Relaxed structures: Ca2CoNiN2

One point defect at a time was put into Ca2CoNiN2: N vacancy (next to 2 Ni); N vacancy (next to 2 Co); He interstitial. The perfect cell has 24 atoms. Its lattice was held, and the atoms relaxed.

Ca2CoNiN2 (Pmmm), relaxed in r2SCAN:
{"group": "Pmmm", "cell": {"a": 3.487, "b": 3.524, "c": 7.084}, "sites": [["Ca", "2q", 0, 0, 0.2506], ["Co", "1h", 0.5, 0.5, 0.5], ["N", "1b", 0.5, 0, 0], ["N", "1g", 0, 0.5, 0.5], ["Ni", "1f", 0.5, 0.5, 0]]}

A neutral N vacancy (next to 2 Ni) in Ca2CoNiN2 (Pmmm), 24-atom cell, spin-polarized, relaxed in r2SCAN:
{"group": "Fmmm", "cell": {"a": 7.048, "b": 13.947, "c": 14.168}, "sites": [["Ca", "16m", 0, 0.1256, 0.3756], ["Ca", "16m", 0, 0.1269, 0.126], ["Co", "8d", 0.25, 0, 0.25], ["Co", "8f", 0.25, 0.25, 0.25], ["N", "4b", 0, 0, 0.5], ["N", "8h", 0, 0.2495, 0], ["N", "16k", 0.25, 0.126, 0.25], ["Ni", "8e", 0.25, 0.25, 0], ["Ni", "8g", 0.2473, 0, 0]]}

A neutral N vacancy (next to 2 Ni) in Ca2CoNiN2 (Pmmm), 24-atom cell, spin-polarized, relaxed in PBEsol (doubtful):
{"group": "Fmmm", "cell": {"a": 7.012, "b": 13.897, "c": 14.04}, "sites": [["Ca", "16m", 0, 0.1239, 0.3757], ["Ca", "16m", 0, 0.1259, 0.1257], ["Co", "8d", 0.25, 0, 0.25], ["Co", "8f", 0.25, 0.25, 0.25], ["N", "4b", 0, 0, 0.5], ["N", "8h", 0, 0.2498, 0], ["N", "16k", 0.25, 0.1252, 0.25], ["Ni", "8e", 0.25, 0.25, 0], ["Ni", "8g", 0.2447, 0, 0]]}

A neutral N vacancy (next to 2 Co) in Ca2CoNiN2 (Pmmm), 24-atom cell, spin-polarized, relaxed in r2SCAN:
{"group": "Fmmm", "cell": {"a": 7.048, "b": 13.947, "c": 14.168}, "sites": [["Ca", "16j", 0.25, 0.25, 0.1248], ["Ca", "16n", 0.2418, 0, 0.3707], ["Co", "8h", 0, 0.1108, 0], ["Co", "8h", 0, 0.1289, 0.5], ["N", "4b", 0, 0, 0.5], ["N", "8h", 0, 0.2412, 0], ["N", "16k", 0.25, 0.1261, 0.25], ["Ni", "16m", 0, 0.1257, 0.2478]]}

A neutral N vacancy (next to 2 Co) in Ca2CoNiN2 (Pmmm), 24-atom cell, spin-polarized, relaxed in PBEsol:
{"group": "Fmmm", "cell": {"a": 7.012, "b": 13.897, "c": 14.04}, "sites": [["Ca", "16j", 0.25, 0.25, 0.1247], ["Ca", "16n", 0.2458, 0, 0.374], ["Co", "8h", 0, 0.1222, 0], ["Co", "8h", 0, 0.1253, 0.5], ["N", "4b", 0, 0, 0.5], ["N", "8h", 0, 0.2487, 0], ["N", "16k", 0.25, 0.1252, 0.25], ["Ni", "16m", 0, 0.1249, 0.2481]]}

A neutral He interstitial in Ca2CoNiN2 (Pmmm), 24-atom cell, spin-polarized, relaxed in r2SCAN:
{"group": "Fmmm", "cell": {"a": 7.048, "b": 13.947, "c": 14.168}, "sites": [["Ca", "16m", 0, 0.1257, 0.3701], ["Ca", "16m", 0, 0.126, 0.1248], ["Co", "8e", 0.25, 0.25, 0], ["Co", "8g", 0.1843, 0, 0.5], ["He", "4a", 0, 0, 0], ["N", "8c", 0, 0.25, 0.25], ["N", "8i", 0, 0, 0.2441], ["N", "16o", 0.2431, 0.1237, 0.5], ["Ni", "8d", 0.25, 0, 0.25], ["Ni", "8f", 0.25, 0.25, 0.25]]}

A neutral He interstitial in Ca2CoNiN2 (Pmmm), 24-atom cell, spin-polarized, relaxed in PBEsol (doubtful):
{"group": "Fmmm", "cell": {"a": 7.012, "b": 13.897, "c": 14.04}, "sites": [["Ca", "16m", 0, 0.1267, 0.3706], ["Ca", "16m", 0, 0.1283, 0.1252], ["Co", "8e", 0.25, 0.25, 0], ["Co", "8g", 0.1941, 0, 0.5], ["He", "4a", 0, 0, 0], ["N", "8c", 0, 0.25, 0.25], ["N", "8i", 0, 0, 0.2448], ["N", "16o", 0.2358, 0.1251, 0.5], ["Ni", "8d", 0.25, 0, 0.25], ["Ni", "8f", 0.25, 0.25, 0.25]]}
